Relaxed structures: CdZnTe2

In CdZnTe2, every Te atom was replaced by S or Se. Each began in the structure of CdZnTe2, and the atoms and the lattice relaxed within its symmetry.

CdZnTe2 (P-4m2), relaxed in rev-vdW-DF2 (CP2K):
{"group": "P-4m2", "cell": {"a": 4.509, "c": 6.435}, "sites": [["Cd", "1c", 0.5, 0.5, 0.5], ["Te", "2g", 0, 0.5, 0.7695], ["Zn", "1a", 0, 0, 0]]}
